Relaxed structures: EuPd2Si2

In EuPd2Si2, every Eu atom was replaced by Ca, La or Ce. Each began in the structure of EuPd2Si2, and the atoms and the lattice relaxed within its symmetry.

LaPd2Si2 (I4/mmm), relaxed in PBEsol (VASP):
{"group": "I4/mmm", "cell": {"a": 4.246, "c": 9.89}, "sites": [["La", "2a", 0, 0, 0], ["Pd", "4d", 0, 0.5, 0.25], ["Si", "4e", 0, 0, 0.3787]]}

CaPd2Si2 (I4/mmm), held on the lattice of EuPd2Si2, relaxed in PBEsol (VASP):
{"group": "I4/mmm", "cell": {"a": 4.163, "c": 9.95}, "sites": [["Ca", "2a", 0, 0, 0], ["Pd", "4d", 0, 0.5, 0.25], ["Si", "4e", 0, 0, 0.3792]]}
